Relaxed structures: Cu3SbSe4

In Cu3SbSe4, one Sb atom in 4 was replaced by P, Ti or Hf. All runs used one cell of 32 atoms, in which the atoms and the lattice relaxed.

P substituting for Sb in Cu3SbSe4 (I-42m), 1 in 4, relaxed in r2SCAN:
{"group": "I-4m2", "cell": {"a": 7.946, "c": 22.387}, "sites": [["Cu", "4e", 0, 0, 0.2446], ["Cu", "4f", 0, 0.5, 0.0003], ["Cu", "16j", 0.2441, 0.2442, 0.3773], ["P", "2b", 0, 0, 0.5], ["Sb", "2a", 0, 0, 0], ["Sb", "2c", 0, 0.5, 0.25], ["Sb", "2d", 0, 0.5, 0.75], ["Se", "8i", 0, 0.2297, 0.3149], ["Se", "8i", 0, 0.2406, 0.5594], ["Se", "8i", 0, 0.2414, 0.8208], ["Se", "8i", 0, 0.2658, 0.067]]}

P substituting for Sb in Cu3SbSe4 (I-42m), 1 in 4, relaxed in PBEsol:
{"group": "I-4m2", "cell": {"a": 7.89, "c": 22.205}, "sites": [["Cu", "4e", 0, 0, 0.2442], ["Cu", "4f", 0, 0.5, 0.5007], ["Cu", "16j", 0.2439, 0.2445, 0.3772], ["P", "2b", 0, 0, 0.5], ["Sb", "2a", 0, 0, 0], ["Sb", "2c", 0, 0.5, 0.25], ["Sb", "2d", 0, 0.5, 0.75], ["Se", "8i", 0, 0.2252, 0.3154], ["Se", "8i", 0, 0.2379, 0.8218], ["Se", "8i", 0, 0.2449, 0.5603], ["Se", "8i", 0, 0.2708, 0.0678]]}

Ti substituting for Sb in Cu3SbSe4 (I-42m), 1 in 4, relaxed in r2SCAN:
{"group": "I-4m2", "cell": {"a": 7.965, "c": 22.464}, "sites": [["Cu", "4e", 0, 0, 0.2498], ["Cu", "4f", 0, 0.5, 0.5001], ["Cu", "16j", 0.2465, 0.2498, 0.6233], ["Sb", "2a", 0, 0, 0], ["Sb", "2c", 0, 0.5, 0.25], ["Sb", "2d", 0, 0.5, 0.75], ["Se", "8i", 0, 0.2341, 0.3172], ["Se", "8i", 0, 0.236, 0.8175], ["Se", "8i", 0, 0.2511, 0.5616], ["Se", "8i", 0, 0.2652, 0.0669], ["Ti", "2b", 0, 0, 0.5]]}

Ti substituting for Sb in Cu3SbSe4 (I-42m), 1 in 4, relaxed in PBEsol:
{"group": "I-4m2", "cell": {"a": 7.91, "c": 22.237}, "sites": [["Cu", "4e", 0, 0, 0.2497], ["Cu", "4f", 0, 0.5, 0.5002], ["Cu", "16j", 0.2466, 0.2499, 0.6233], ["Sb", "2a", 0, 0, 0], ["Sb", "2c", 0, 0.5, 0.25], ["Sb", "2d", 0, 0.5, 0.75], ["Se", "8i", 0, 0.2305, 0.318], ["Se", "8i", 0, 0.2326, 0.8184], ["Se", "8i", 0, 0.2526, 0.5618], ["Se", "8i", 0, 0.2685, 0.0676], ["Ti", "2b", 0, 0, 0.5]]}

Hf substituting for Sb in Cu3SbSe4 (I-42m), 1 in 4, relaxed in r2SCAN:
{"group": "I-4m2", "cell": {"a": 7.993, "c": 22.561}, "sites": [["Cu", "4e", 0, 0, 0.2512], ["Cu", "4f", 0, 0.5, 0.0015], ["Cu", "16j", 0.249, 0.2504, 0.8755], ["Hf", "2b", 0, 0, 0.5], ["Sb", "2a", 0, 0, 0], ["Sb", "2c", 0, 0.5, 0.25], ["Sb", "2d", 0, 0.5, 0.75], ["Se", "8i", 0, 0.234, 0.8161], ["Se", "8i", 0, 0.2356, 0.3175], ["Se", "8i", 0, 0.26, 0.5644], ["Se", "8i", 0, 0.2644, 0.0672]]}

Hf substituting for Sb in Cu3SbSe4 (I-42m), 1 in 4, relaxed in PBEsol:
{"group": "I-4m2", "cell": {"a": 7.936, "c": 22.339}, "sites": [["Cu", "4e", 0, 0, 0.2512], ["Cu", "4f", 0, 0.5, 0.0014], ["Cu", "16j", 0.2489, 0.2506, 0.8755], ["Hf", "2b", 0, 0, 0.5], ["Sb", "2a", 0, 0, 0], ["Sb", "2c", 0, 0.5, 0.25], ["Sb", "2d", 0, 0.5, 0.75], ["Se", "8i", 0, 0.2304, 0.817], ["Se", "8i", 0, 0.2319, 0.3183], ["Se", "8i", 0, 0.262, 0.5647], ["Se", "8i", 0, 0.2675, 0.0679]]}
